Crystal record: BiNO4 (I41/amd)

BiNO4 was built from LaNO4 (I41/amd; itself made from YPO4 by substitution) by replacing La by Bi.

How was it computed?
PBE: plane-wave DFT (VASP), gave the structure
HSE06@PBE: hybrid DFT (GPAW), at the PBE geometry
SevenNet-l3i5: machine-learned potential, relaxed for itself

Computing times, on virtual CPUs of a shared server
Method | k-points | One run
PBE (VASP) | 7×7×7 | not given
SCAN (VASP) | 7×7×7 | not given
HSE06@PBE (GPAW) | 4×4×4 | 6.8 min on 8 CPUs
SevenNet-l3i5 | n/a | under 1 s on 1 CPU
One run is the wall time to compute the 12-atom cell from scratch, at fixed geometry with those k-points, plus any analysis of its bands, orbitals and charges, which differs between methods.

A machine-learned potential finds that this structure, once disturbed, distorts and gains at least 301 meV per atom. The HSE06@PBE k-mesh misses a band edge, which was reached by a step of 0.08 eV along the PBE bands. Spin-orbit coupling is left out of the properties listed below, though the crystal holds Bi. In PBE, the conduction edge lies off the points of symmetry and was only roughly located, which at times puts the electron mass 10% or more off. In PBE, the valence edge lies off the points of symmetry and was only roughly located, which at times puts the hole mass 10% or more off.

What does the calculation predict?
Property | Method and value
Band gap (eV) | PBE gives 2.53, HSE06@PBE gives 4.17
Formation energy (eV/atom) | PBE gives −0.308, SevenNet-l3i5 gives −0.324
Volume per atom (Å³) | PBE gives 12.54, SevenNet-l3i5 gives 12.74
Harmonic-mean electron mass (m_e) | PBE gives 0.791
Harmonic-mean hole mass (m_e) | PBE gives 2.27

In PBE the gap is indirect; the valence edge is mainly O p; the conduction edge is mainly Bi p. Local-orbital PBE in the program CP2K disagrees on the formation energy, giving −0.172 eV/atom.

What is known of its stability?
At 0 K, SevenNet-l3i5 finds it unstable, with imaginary vibration at the zone centre (down to 182i cm⁻¹).

Where are the atoms?
{"space_group": "I41/amd (No. 141, origin choice 1)", "abc_angstrom": [7.15, 7.15, 5.887], "angles": [90, 90, 90], "sites": [["N", "4b", 0, 0, 0.5], ["O", "16h", 0.3434, 0, 0.1071], ["Bi", "4a", 0, 0, 0]]}